Relaxed structures: C29H23OP

Hydrostatic pressure was applied to C29H23OP. The atoms and the lattice relaxed at each pressure.

C29H23OP (Cc), relaxed in rVV10 (our DFT code):
{"group": "Cc", "cell": {"a": 15.614, "b": 9.664, "c": 15.041, "beta": 107.59}, "sites": [["C", "4a", 0.0189, 0.3222, 0.6351], ["C", "4a", 0.0249, 0.0013, 0.4636], ["C", "4a", 0.0256, 0.092, 0.0349], ["C", "4a", 0.0599, 0.3794, 0.5721], ["C", "4a", 0.0644, 0.2185, 0.6969], ["C", "4a", 0.1102, 0.2444, 0.315], ["C", "4a", 0.1103, 0.3352, 0.2428], ["C", "4a", 0.144, 0.3322, 0.5701], ["C", "4a", 0.1486, 0.1715, 0.695], ["C", "4a", 0.1751, 0.2481, 0.9429], ["C", "4a", 0.1885, 0.2276, 0.6313], ["C", "4a", 0.1891, 0.1753, 0.3655], ["C", "4a", 0.1899, 0.3594, 0.2199], ["C", "4a", 0.1978, 0.3781, 0.9158], ["C", "4a", 0.2391, 0.169, 0.0082], ["C", "4a", 0.2677, 0.1997, 0.3427], ["C", "4a", 0.268, 0.2919, 0.2704], ["C", "4a", 0.2847, 0.4299, 0.9548], ["C", "4a", 0.327, 0.2197, 0.0463], ["C", "4a", 0.3491, 0.3509, 0.0198], ["C", "4a", 0.36, 0.1364, 0.3899], ["C", "4a", 0.3611, 0.3061, 0.2576], ["C", "4a", 0.3874, 0.0673, 0.3101], ["C", "4a", 0.3893, 0.1566, 0.2413], ["C", "4a", 0.4035, 0.0855, 0.8167], ["C", "4a", 0.4229, 0.352, 0.352], ["C", "4a", 0.4229, 0.2592, 0.4239], ["C", "4a", 0.4729, 0.4737, 0.3713], ["C", "4a", 0.4738, 0.2867, 0.5156], ["H", "4a", 0.0266, 0.4632, 0.5259], ["H", "4a", 0.0348, 0.1744, 0.7476], ["H", "4a", 0.0484, 0.3871, 0.2038], ["H", "4a", 0.0484, 0.2278, 0.3328], ["H", "4a", 0.064, 0.0964, 0.48], ["H", "4a", 0.0665, 0.0705, 0.1062], ["H", "4a", 0.1073, 0.2082, 0.9134], ["H", "4a", 0.148, 0.4388, 0.864], ["H", "4a", 0.175, 0.3775, 0.521], ["H", "4a", 0.1828, 0.0909, 0.7436], ["H", "4a", 0.1891, 0.1044, 0.4218], ["H", "4a", 0.1904, 0.4304, 0.1638], ["H", "4a", 0.2211, 0.0682, 0.0298], ["H", "4a", 0.2539, 0.1901, 0.6293], ["H", "4a", 0.3028, 0.4689, 0.4342], ["H", "4a", 0.3458, 0.1382, 0.83], ["H", "4a", 0.36, 0.0651, 0.4464], ["H", "4a", 0.3612, 0.378, 0.2013], ["H", "4a", 0.4141, 0.128, 0.7535], ["H", "4a", 0.4167, 0.3916, 0.0487], ["H", "4a", 0.4619, 0.1094, 0.8773], ["H", "4a", 0.4712, 0.4539, 0.8152], ["H", "4a", 0.4718, 0.215, 0.5708], ["O", "4a", 0.3966, 0.0392, 0.6075], ["P", "4a", 0.4077, 0.1128, 0.132]]}

C29H23OP (Cc), at 0.5 GPa, relaxed in r2SCAN+D3(BJ) (VASP):
{"group": "Cc", "cell": {"a": 15.367, "b": 9.467, "c": 14.797, "beta": 107.52}, "sites": [["C", "4a", 0.0193, 0.3248, 0.634], ["C", "4a", 0.0254, 0.0069, 0.4643], ["C", "4a", 0.0275, 0.0885, 0.0364], ["C", "4a", 0.0612, 0.3842, 0.571], ["C", "4a", 0.0646, 0.2182, 0.6955], ["C", "4a", 0.1089, 0.3366, 0.2434], ["C", "4a", 0.1092, 0.246, 0.3173], ["C", "4a", 0.1462, 0.3362, 0.5691], ["C", "4a", 0.15, 0.171, 0.6939], ["C", "4a", 0.1731, 0.2444, 0.941], ["C", "4a", 0.1888, 0.1753, 0.3678], ["C", "4a", 0.1889, 0.3597, 0.2192], ["C", "4a", 0.1908, 0.2291, 0.6303], ["C", "4a", 0.1953, 0.3769, 0.9138], ["C", "4a", 0.2382, 0.1651, 0.007], ["C", "4a", 0.2678, 0.1987, 0.3438], ["C", "4a", 0.2678, 0.2913, 0.2702], ["C", "4a", 0.2825, 0.4312, 0.9536], ["C", "4a", 0.3266, 0.2177, 0.0456], ["C", "4a", 0.348, 0.3516, 0.0191], ["C", "4a", 0.3609, 0.1344, 0.3913], ["C", "4a", 0.3617, 0.306, 0.257], ["C", "4a", 0.3879, 0.0638, 0.3106], ["C", "4a", 0.3902, 0.1543, 0.241], ["C", "4a", 0.4027, 0.0914, 0.8173], ["C", "4a", 0.4237, 0.3534, 0.3522], ["C", "4a", 0.4243, 0.2593, 0.4251], ["C", "4a", 0.4728, 0.4781, 0.3712], ["C", "4a", 0.4759, 0.2877, 0.5175], ["H", "4a", 0.0282, 0.4709, 0.5254], ["H", "4a", 0.0342, 0.1722, 0.746], ["H", "4a", 0.0464, 0.3897, 0.2045], ["H", "4a", 0.0474, 0.231, 0.3366], ["H", "4a", 0.0639, 0.1044, 0.4807], ["H", "4a", 0.0692, 0.0666, 0.1084], ["H", "4a", 0.1049, 0.203, 0.911], ["H", "4a", 0.1445, 0.438, 0.8617], ["H", "4a", 0.178, 0.3832, 0.5201], ["H", "4a", 0.1841, 0.0882, 0.7424], ["H", "4a", 0.1891, 0.1044, 0.4254], ["H", "4a", 0.1893, 0.4305, 0.1618], ["H", "4a", 0.2206, 0.0626, 0.0294], ["H", "4a", 0.257, 0.1914, 0.6282], ["H", "4a", 0.3, 0.4651, 0.4334], ["H", "4a", 0.3437, 0.1429, 0.8304], ["H", "4a", 0.3608, 0.0625, 0.4486], ["H", "4a", 0.3617, 0.3786, 0.1999], ["H", "4a", 0.4137, 0.1355, 0.7537], ["H", "4a", 0.416, 0.394, 0.049], ["H", "4a", 0.4608, 0.1165, 0.8791], ["H", "4a", 0.47, 0.4484, 0.8142], ["H", "4a", 0.4745, 0.215, 0.5735], ["O", "4a", 0.3962, 0.043, 0.6073], ["P", "4a", 0.4078, 0.1102, 0.1312]]}

C29H23OP (Cc), at 0.5 GPa, relaxed in LDA (CP2K):
{"group": "Cc", "cell": {"a": 15.131, "b": 9.389, "c": 14.545, "beta": 107.4}, "sites": [["C", "4a", 0.0203, 0.3246, 0.6331], ["C", "4a", 0.0284, 0.0068, 0.4666], ["C", "4a", 0.03, 0.0889, 0.0397], ["C", "4a", 0.0629, 0.3838, 0.5692], ["C", "4a", 0.0655, 0.2174, 0.6956], ["C", "4a", 0.1061, 0.3396, 0.2445], ["C", "4a", 0.1063, 0.2476, 0.3189], ["C", "4a", 0.1485, 0.3341, 0.5669], ["C", "4a", 0.1512, 0.168, 0.6931], ["C", "4a", 0.1711, 0.2459, 0.9393], ["C", "4a", 0.1867, 0.1765, 0.3697], ["C", "4a", 0.1871, 0.3631, 0.22], ["C", "4a", 0.1927, 0.2252, 0.6283], ["C", "4a", 0.1944, 0.3784, 0.9114], ["C", "4a", 0.2367, 0.1652, 0.0055], ["C", "4a", 0.2667, 0.2004, 0.3454], ["C", "4a", 0.2669, 0.2937, 0.271], ["C", "4a", 0.2831, 0.4314, 0.9508], ["C", "4a", 0.3265, 0.2169, 0.0437], ["C", "4a", 0.3492, 0.3506, 0.0167], ["C", "4a", 0.3602, 0.1355, 0.3931], ["C", "4a", 0.3613, 0.3072, 0.257], ["C", "4a", 0.3869, 0.0642, 0.3117], ["C", "4a", 0.3894, 0.1554, 0.2411], ["C", "4a", 0.401, 0.0911, 0.8173], ["C", "4a", 0.4243, 0.3542, 0.3529], ["C", "4a", 0.4246, 0.2599, 0.4267], ["C", "4a", 0.4753, 0.4784, 0.3724], ["C", "4a", 0.4772, 0.2875, 0.5203], ["H", "4a", 0.0294, 0.4722, 0.5228], ["H", "4a", 0.0343, 0.1725, 0.7479], ["H", "4a", 0.042, 0.3935, 0.2047], ["H", "4a", 0.043, 0.2321, 0.3387], ["H", "4a", 0.0683, 0.1054, 0.4838], ["H", "4a", 0.0729, 0.0672, 0.1132], ["H", "4a", 0.1009, 0.2048, 0.9096], ["H", "4a", 0.1431, 0.4412, 0.8579], ["H", "4a", 0.1813, 0.3814, 0.5166], ["H", "4a", 0.1858, 0.0837, 0.7428], ["H", "4a", 0.1871, 0.1035, 0.4282], ["H", "4a", 0.1873, 0.4362, 0.1618], ["H", "4a", 0.2183, 0.0614, 0.0284], ["H", "4a", 0.2599, 0.1849, 0.6257], ["H", "4a", 0.3017, 0.4642, 0.4292], ["H", "4a", 0.3409, 0.1441, 0.831], ["H", "4a", 0.3603, 0.0637, 0.4528], ["H", "4a", 0.3612, 0.3801, 0.1979], ["H", "4a", 0.4115, 0.1343, 0.7512], ["H", "4a", 0.4193, 0.3922, 0.0461], ["H", "4a", 0.4605, 0.1185, 0.8801], ["H", "4a", 0.4734, 0.4471, 0.8142], ["H", "4a", 0.4749, 0.2126, 0.577], ["O", "4a", 0.3967, 0.0458, 0.6072], ["P", "4a", 0.408, 0.1097, 0.1307]]}

C29H23OP (Cc), at 1 GPa, relaxed in rVV10 (VASP):
{"group": "Cc", "cell": {"a": 15.352, "b": 9.308, "c": 14.749, "beta": 107.71}, "sites": [["C", "4a", 0.0207, 0.3263, 0.6332], ["C", "4a", 0.0269, 0.0144, 0.4648], ["C", "4a", 0.0299, 0.0827, 0.0381], ["C", "4a", 0.0628, 0.3858, 0.5692], ["C", "4a", 0.067, 0.2191, 0.6967], ["C", "4a", 0.1072, 0.3371, 0.2414], ["C", "4a", 0.1078, 0.2461, 0.3167], ["C", "4a", 0.1489, 0.3373, 0.5686], ["C", "4a", 0.1534, 0.1715, 0.6962], ["C", "4a", 0.1703, 0.2441, 0.9394], ["C", "4a", 0.1876, 0.3603, 0.217], ["C", "4a", 0.188, 0.1745, 0.3684], ["C", "4a", 0.192, 0.3801, 0.9121], ["C", "4a", 0.1945, 0.2298, 0.6319], ["C", "4a", 0.2364, 0.1631, 0.0056], ["C", "4a", 0.2673, 0.2918, 0.2694], ["C", "4a", 0.2674, 0.1979, 0.3442], ["C", "4a", 0.2797, 0.4363, 0.9524], ["C", "4a", 0.3254, 0.2175, 0.0442], ["C", "4a", 0.3463, 0.3551, 0.0182], ["C", "4a", 0.3613, 0.133, 0.3929], ["C", "4a", 0.3618, 0.3075, 0.2568], ["C", "4a", 0.3885, 0.0601, 0.3119], ["C", "4a", 0.391, 0.1525, 0.2417], ["C", "4a", 0.4018, 0.0992, 0.8185], ["C", "4a", 0.4238, 0.3567, 0.3528], ["C", "4a", 0.425, 0.261, 0.4267], ["C", "4a", 0.473, 0.4844, 0.3712], ["C", "4a", 0.4776, 0.291, 0.5197], ["H", "4a", 0.0295, 0.473, 0.522], ["H", "4a", 0.0364, 0.1727, 0.7477], ["H", "4a", 0.044, 0.3903, 0.2017], ["H", "4a", 0.0457, 0.2319, 0.3363], ["H", "4a", 0.0658, 0.1138, 0.4809], ["H", "4a", 0.0726, 0.0605, 0.1104], ["H", "4a", 0.1018, 0.2013, 0.909], ["H", "4a", 0.1405, 0.4423, 0.8597], ["H", "4a", 0.1808, 0.3844, 0.519], ["H", "4a", 0.1879, 0.088, 0.7462], ["H", "4a", 0.1879, 0.4315, 0.1586], ["H", "4a", 0.1885, 0.1032, 0.4269], ["H", "4a", 0.2193, 0.0581, 0.0281], ["H", "4a", 0.2614, 0.1916, 0.6305], ["H", "4a", 0.2966, 0.4572, 0.4325], ["H", "4a", 0.3415, 0.1504, 0.8305], ["H", "4a", 0.3613, 0.0604, 0.451], ["H", "4a", 0.3616, 0.3813, 0.199], ["H", "4a", 0.4129, 0.1449, 0.7546], ["H", "4a", 0.4146, 0.399, 0.0484], ["H", "4a", 0.4595, 0.1264, 0.8814], ["H", "4a", 0.4694, 0.4411, 0.8132], ["H", "4a", 0.4764, 0.2175, 0.5764], ["O", "4a", 0.3951, 0.0507, 0.6069], ["P", "4a", 0.4079, 0.1074, 0.1305]]}

C29H23OP (Cc), at 1 GPa, relaxed in LDA (CP2K):
{"group": "Cc", "cell": {"a": 15.041, "b": 9.3, "c": 14.394, "beta": 107.38}, "sites": [["C", "4a", 0.0211, 0.3285, 0.632], ["C", "4a", 0.0291, 0.011, 0.4675], ["C", "4a", 0.0311, 0.0851, 0.0416], ["C", "4a", 0.0642, 0.3889, 0.568], ["C", "4a", 0.0662, 0.2194, 0.6946], ["C", "4a", 0.1057, 0.3409, 0.2449], ["C", "4a", 0.1059, 0.249, 0.3204], ["C", "4a", 0.1503, 0.3389, 0.5656], ["C", "4a", 0.1524, 0.1696, 0.692], ["C", "4a", 0.1689, 0.2437, 0.9392], ["C", "4a", 0.1866, 0.1769, 0.3716], ["C", "4a", 0.1868, 0.3634, 0.2193], ["C", "4a", 0.1927, 0.3756, 0.9086], ["C", "4a", 0.1944, 0.2281, 0.627], ["C", "4a", 0.2351, 0.1628, 0.0062], ["C", "4a", 0.2668, 0.2002, 0.3465], ["C", "4a", 0.267, 0.2935, 0.271], ["C", "4a", 0.2825, 0.4279, 0.9463], ["C", "4a", 0.3259, 0.2135, 0.0424], ["C", "4a", 0.349, 0.3468, 0.013], ["C", "4a", 0.3608, 0.1352, 0.3951], ["C", "4a", 0.362, 0.3068, 0.2568], ["C", "4a", 0.3873, 0.0619, 0.3133], ["C", "4a", 0.3902, 0.1534, 0.2418], ["C", "4a", 0.3991, 0.0953, 0.8191], ["C", "4a", 0.425, 0.3555, 0.3534], ["C", "4a", 0.4253, 0.2611, 0.4283], ["C", "4a", 0.4758, 0.4813, 0.3724], ["C", "4a", 0.4781, 0.2901, 0.5227], ["H", "4a", 0.0311, 0.4792, 0.5218], ["H", "4a", 0.0346, 0.1733, 0.747], ["H", "4a", 0.0413, 0.3956, 0.205], ["H", "4a", 0.0425, 0.2349, 0.3411], ["H", "4a", 0.0689, 0.1109, 0.4845], ["H", "4a", 0.0742, 0.0626, 0.1158], ["H", "4a", 0.098, 0.2033, 0.9107], ["H", "4a", 0.1409, 0.4386, 0.8546], ["H", "4a", 0.1836, 0.3874, 0.5154], ["H", "4a", 0.1868, 0.0837, 0.7417], ["H", "4a", 0.1871, 0.4365, 0.1602], ["H", "4a", 0.1872, 0.104, 0.4311], ["H", "4a", 0.2162, 0.0596, 0.0313], ["H", "4a", 0.262, 0.1873, 0.6242], ["H", "4a", 0.3013, 0.468, 0.4227], ["H", "4a", 0.3372, 0.1457, 0.8318], ["H", "4a", 0.3608, 0.0638, 0.4559], ["H", "4a", 0.362, 0.3795, 0.1967], ["H", "4a", 0.4099, 0.1404, 0.7528], ["H", "4a", 0.4199, 0.3876, 0.0411], ["H", "4a", 0.4575, 0.1249, 0.8835], ["H", "4a", 0.4737, 0.4442, 0.8132], ["H", "4a", 0.476, 0.2152, 0.5803], ["O", "4a", 0.3961, 0.0512, 0.608], ["P", "4a", 0.4081, 0.1061, 0.1304]]}

C29H23OP (Cc), at 2 GPa, relaxed in rVV10 (VASP):
{"group": "Cc", "cell": {"a": 15.264, "b": 9.097, "c": 14.614, "beta": 107.95}, "sites": [["C", "4a", 0.021, 0.3307, 0.6317], ["C", "4a", 0.0278, 0.0221, 0.4647], ["C", "4a", 0.0321, 0.0767, 0.0392], ["C", "4a", 0.0633, 0.3905, 0.567], ["C", "4a", 0.0678, 0.2225, 0.697], ["C", "4a", 0.1067, 0.3368, 0.2407], ["C", "4a", 0.1082, 0.2464, 0.318], ["C", "4a", 0.1502, 0.3412, 0.5677], ["C", "4a", 0.1552, 0.1742, 0.6978], ["C", "4a", 0.1673, 0.2421, 0.9391], ["C", "4a", 0.187, 0.3588, 0.215], ["C", "4a", 0.1889, 0.3802, 0.9102], ["C", "4a", 0.1889, 0.1733, 0.3704], ["C", "4a", 0.1966, 0.2329, 0.6328], ["C", "4a", 0.2343, 0.1599, 0.0061], ["C", "4a", 0.2674, 0.2899, 0.2686], ["C", "4a", 0.2682, 0.1955, 0.3449], ["C", "4a", 0.2774, 0.4376, 0.9497], ["C", "4a", 0.3242, 0.2148, 0.0432], ["C", "4a", 0.345, 0.355, 0.016], ["C", "4a", 0.3622, 0.3071, 0.2562], ["C", "4a", 0.3628, 0.1301, 0.3944], ["C", "4a", 0.3898, 0.0547, 0.3131], ["C", "4a", 0.3922, 0.1488, 0.2421], ["C", "4a", 0.401, 0.1085, 0.8198], ["C", "4a", 0.4241, 0.3591, 0.3528], ["C", "4a", 0.4263, 0.262, 0.4279], ["C", "4a", 0.4728, 0.4904, 0.3705], ["C", "4a", 0.4798, 0.294, 0.5215], ["H", "4a", 0.0298, 0.4791, 0.5186], ["H", "4a", 0.037, 0.1754, 0.7483], ["H", "4a", 0.0429, 0.3908, 0.2008], ["H", "4a", 0.0464, 0.2345, 0.3388], ["H", "4a", 0.0666, 0.124, 0.4802], ["H", "4a", 0.0758, 0.0537, 0.1119], ["H", "4a", 0.0982, 0.1986, 0.9092], ["H", "4a", 0.1366, 0.4433, 0.8573], ["H", "4a", 0.1824, 0.3887, 0.5177], ["H", "4a", 0.1871, 0.4297, 0.1552], ["H", "4a", 0.1899, 0.0896, 0.7491], ["H", "4a", 0.19, 0.1023, 0.4305], ["H", "4a", 0.2173, 0.0537, 0.0304], ["H", "4a", 0.2642, 0.1942, 0.6321], ["H", "4a", 0.2941, 0.4538, 0.4291], ["H", "4a", 0.339, 0.1584, 0.8304], ["H", "4a", 0.3618, 0.382, 0.1975], ["H", "4a", 0.3629, 0.0567, 0.4534], ["H", "4a", 0.4125, 0.1562, 0.7558], ["H", "4a", 0.4138, 0.3999, 0.0459], ["H", "4a", 0.4577, 0.1381, 0.8843], ["H", "4a", 0.4679, 0.4344, 0.8112], ["H", "4a", 0.4793, 0.22, 0.5794], ["O", "4a", 0.3932, 0.0595, 0.6067], ["P", "4a", 0.4076, 0.1021, 0.1299]]}

C29H23OP (Cc), at 2 GPa, relaxed in LDA (CP2K):
{"group": "Cc", "cell": {"a": 14.994, "b": 9.037, "c": 14.292, "beta": 107.72}, "sites": [["C", "4a", 0.0207, 0.335, 0.6306], ["C", "4a", 0.0298, 0.0205, 0.4667], ["C", "4a", 0.0331, 0.0772, 0.0422], ["C", "4a", 0.063, 0.396, 0.5651], ["C", "4a", 0.0673, 0.225, 0.6951], ["C", "4a", 0.1059, 0.3403, 0.2442], ["C", "4a", 0.1074, 0.2497, 0.3223], ["C", "4a", 0.1499, 0.3458, 0.5638], ["C", "4a", 0.1542, 0.175, 0.6934], ["C", "4a", 0.166, 0.241, 0.9399], ["C", "4a", 0.1866, 0.3616, 0.2171], ["C", "4a", 0.1886, 0.1758, 0.3741], ["C", "4a", 0.19, 0.3744, 0.9065], ["C", "4a", 0.1956, 0.2342, 0.6273], ["C", "4a", 0.2328, 0.1588, 0.008], ["C", "4a", 0.2675, 0.2914, 0.2701], ["C", "4a", 0.2682, 0.1976, 0.3474], ["C", "4a", 0.2806, 0.4274, 0.9426], ["C", "4a", 0.3245, 0.2093, 0.0421], ["C", "4a", 0.3479, 0.3448, 0.0103], ["C", "4a", 0.3626, 0.306, 0.2562], ["C", "4a", 0.3628, 0.1317, 0.3969], ["C", "4a", 0.3888, 0.0549, 0.315], ["C", "4a", 0.3917, 0.1484, 0.2427], ["C", "4a", 0.3983, 0.1072, 0.8208], ["C", "4a", 0.4256, 0.3581, 0.3532], ["C", "4a", 0.4269, 0.2621, 0.4295], ["C", "4a", 0.4755, 0.4885, 0.3712], ["C", "4a", 0.4804, 0.294, 0.5243], ["H", "4a", 0.0293, 0.4879, 0.5176], ["H", "4a", 0.0361, 0.1781, 0.7483], ["H", "4a", 0.0408, 0.3957, 0.2039], ["H", "4a", 0.0446, 0.2386, 0.3447], ["H", "4a", 0.0694, 0.1237, 0.483], ["H", "4a", 0.077, 0.0531, 0.1168], ["H", "4a", 0.0944, 0.2005, 0.9123], ["H", "4a", 0.1377, 0.4383, 0.8514], ["H", "4a", 0.1828, 0.3952, 0.5127], ["H", "4a", 0.1862, 0.4342, 0.1562], ["H", "4a", 0.1895, 0.088, 0.7445], ["H", "4a", 0.1902, 0.1034, 0.4356], ["H", "4a", 0.2137, 0.0548, 0.0359], ["H", "4a", 0.2639, 0.1933, 0.625], ["H", "4a", 0.2994, 0.4667, 0.4173], ["H", "4a", 0.3342, 0.1562, 0.8308], ["H", "4a", 0.3621, 0.3798, 0.195], ["H", "4a", 0.3628, 0.0596, 0.4586], ["H", "4a", 0.4102, 0.1549, 0.755], ["H", "4a", 0.4195, 0.3858, 0.0374], ["H", "4a", 0.4545, 0.1398, 0.8875], ["H", "4a", 0.4721, 0.4361, 0.8106], ["H", "4a", 0.4787, 0.2187, 0.5832], ["O", "4a", 0.3937, 0.063, 0.609], ["P", "4a", 0.4075, 0.0989, 0.1303]]}
